Relaxed structures: NbSnS4

The amount of Sb in NbSnS4 was varied, by putting it in place of one S atom (next to 3 Nb) in cells of 24 and 6 atoms. In each cell the atoms and the lattice relaxed.

NbSnS4 (P-3m1), relaxed in LDA (GPAW):
{"group": "P-3m1", "cell": {"a": 3.467, "c": 11.289}, "sites": [["Nb", "1a", 0, 0, 0], ["S", "2d", "1/3", "2/3", 0.1293], ["S", "2d", "1/3", "2/3", 0.6351], ["Sn", "1b", 0, 0, 0.5]]}

Sb substituting for S (next to 3 Nb) in NbSnS4 (P-3m1), 6.25% Sb, relaxed in PBE+D3(BJ) (VASP):
{"group": "P3m1", "cell": {"a": 7.029, "c": 11.537}, "sites": [["Nb", "1b", "1/3", "2/3", 0.9969], ["Nb", "3d", 0.3416, 0.1708, 0.9946], ["S", "1a", 0, 0, 0.6307], ["S", "1c", "2/3", "1/3", 0.3653], ["S", "1c", "2/3", "1/3", 0.8675], ["S", "3d", 0.004, 0.502, 0.1245], ["S", "3d", 0.1657, 0.3315, 0.8706], ["S", "3d", 0.1696, 0.3392, 0.3671], ["S", "3d", 0.5028, 0.0057, 0.634], ["Sb", "1a", 0, 0, 0.1641], ["Sn", "1b", "1/3", "2/3", 0.5075], ["Sn", "3d", 0.3339, 0.1669, 0.4986]]}

Sb substituting for S (next to 3 Nb) in NbSnS4 (P-3m1), 25% Sb, relaxed in PBE+D3(BJ) (VASP):
6
Lattice="3.5147 0 0 -1.7574 3.0439 0 0 0 12.2888" pbc="T T T"
Sb 0 2.029 1.737
S 1.757 1.015 4.732
Sn 0 0 6.277
S 0 2.029 7.806
S 1.757 1.015 10.545
Nb 0 0 11.915

Sb substituting for S (next to 3 Nb) in NbSnS4 (P-3m1), 25% Sb, relaxed in LDA (GPAW):
6
Lattice="3.4809 0 0 -1.7404 3.0145 0 0 0 12.1954" pbc="T T T"
Sb 0 2.01 1.694
S 1.74 1.005 4.716
Sn 0 0 6.246
S 0 2.01 7.764
S 1.74 1.005 10.456
Nb 0 0 11.809
